Relaxed structures: InGa3P2Sb2

In InGa3P2Sb2, every Sb atom was replaced by As or Bi. Each began in the structure of InGa3P2Sb2, and the atoms and the lattice relaxed within its symmetry.

InGa3P2As2 (Pm), relaxed in r2SCAN:
{"group": "Pm", "cell": {"a": 6.578, "b": 3.983, "c": 6.956, "beta": 90.12}, "sites": [["As", "1a", 0.6084, 0, 0.1623], ["As", "1b", 0.1372, 0.5, 0.3539], ["Ga", "1a", 0.494, 0, 0.8215], ["Ga", "1b", 0.5069, 0.5, 0.3452], ["Ga", "1b", 0.9945, 0.5, 0.6737], ["In", "1a", 0.0048, 0, 0.158], ["P", "1a", 0.1295, 0, 0.8152], ["P", "1b", 0.6287, 0.5, 0.6702]]}

InGa3P2As2 (Pm), relaxed in PBEsol:
{"group": "Pm", "cell": {"a": 6.556, "b": 3.973, "c": 6.936, "beta": 90.12}, "sites": [["As", "1a", 0.6086, 0, 0.1618], ["As", "1b", 0.1373, 0.5, 0.3542], ["Ga", "1a", 0.4936, 0, 0.8211], ["Ga", "1b", 0.508, 0.5, 0.3456], ["Ga", "1b", 0.9936, 0.5, 0.6743], ["In", "1a", 0.0054, 0, 0.1575], ["P", "1a", 0.1291, 0, 0.8148], ["P", "1b", 0.6283, 0.5, 0.6708]]}

InGa3P2As2 (Pm), relaxed in HSE06:
{"group": "Pm", "cell": {"a": 6.584, "b": 3.993, "c": 6.968, "beta": 90.11}, "sites": [["As", "1a", 0.6091, 0, 0.1623], ["As", "1b", 0.1368, 0.5, 0.3531], ["Ga", "1a", 0.494, 0, 0.8217], ["Ga", "1b", 0.5073, 0.5, 0.3451], ["Ga", "1b", 0.9944, 0.5, 0.6737], ["In", "1a", 0.0052, 0, 0.1581], ["P", "1a", 0.129, 0, 0.8157], ["P", "1b", 0.6282, 0.5, 0.6703]]}

InGa3P2Bi2 (Pm), relaxed in PBEsol:
{"group": "Pm", "cell": {"a": 6.847, "b": 4.12, "c": 7.5, "beta": 90.35}, "sites": [["Bi", "1a", 0.6122, 0, 0.1593], ["Bi", "1b", 0.1396, 0.5, 0.3594], ["Ga", "1a", 0.4772, 0, 0.8076], ["Ga", "1b", 0.5316, 0.5, 0.3802], ["Ga", "1b", 0.9746, 0.5, 0.6868], ["In", "1a", 0.025, 0, 0.1221], ["P", "1a", 0.1226, 0, 0.7986], ["P", "1b", 0.6213, 0.5, 0.686]]}

InGa3P2Bi2 (Pm), relaxed in HSE06:
{"group": "Pm", "cell": {"a": 6.88, "b": 4.185, "c": 7.469, "beta": 90.38}, "sites": [["Bi", "1a", 0.6142, 0, 0.16], ["Bi", "1b", 0.1384, 0.5, 0.3575], ["Ga", "1a", 0.4779, 0, 0.8083], ["Ga", "1b", 0.5287, 0.5, 0.3742], ["Ga", "1b", 0.9765, 0.5, 0.6862], ["In", "1a", 0.0252, 0, 0.1282], ["P", "1a", 0.122, 0, 0.8024], ["P", "1b", 0.6211, 0.5, 0.6832]]}

InGa3P2As2 (Pm), held on the lattice of InGa3P2Sb2, relaxed in r2SCAN:
{"group": "Pm", "cell": {"a": 6.807, "b": 4.135, "c": 7.286, "beta": 90.34}, "sites": [["As", "1a", 0.6095, 0, 0.1632], ["As", "1b", 0.1358, 0.5, 0.353], ["Ga", "1a", 0.4945, 0, 0.8218], ["Ga", "1b", 0.5053, 0.5, 0.3444], ["Ga", "1b", 0.9968, 0.5, 0.6719], ["In", "1a", 0.0059, 0, 0.1595], ["P", "1a", 0.1283, 0, 0.8179], ["P", "1b", 0.628, 0.5, 0.6683]]}

InGa3P2As2 (Pm), held on the lattice of InGa3P2Sb2, relaxed in PBEsol:
{"group": "Pm", "cell": {"a": 6.765, "b": 4.116, "c": 7.266, "beta": 90.34}, "sites": [["As", "1a", 0.6095, 0, 0.1626], ["As", "1b", 0.1358, 0.5, 0.3535], ["Ga", "1a", 0.4943, 0, 0.8215], ["Ga", "1b", 0.5065, 0.5, 0.3448], ["Ga", "1b", 0.9959, 0.5, 0.6726], ["In", "1a", 0.0066, 0, 0.1587], ["P", "1a", 0.1279, 0, 0.8178], ["P", "1b", 0.6276, 0.5, 0.6686]]}

InGa3P2As2 (Pm), held on the lattice of InGa3P2Sb2, relaxed in HSE06:
{"group": "Pm", "cell": {"a": 6.809, "b": 4.14, "c": 7.285, "beta": 90.31}, "sites": [["As", "1a", 0.6102, 0, 0.1632], ["As", "1b", 0.1355, 0.5, 0.3521], ["Ga", "1a", 0.4944, 0, 0.8221], ["Ga", "1b", 0.5056, 0.5, 0.3443], ["Ga", "1b", 0.9966, 0.5, 0.672], ["In", "1a", 0.0062, 0, 0.1595], ["P", "1a", 0.1279, 0, 0.8184], ["P", "1b", 0.6276, 0.5, 0.6684]]}
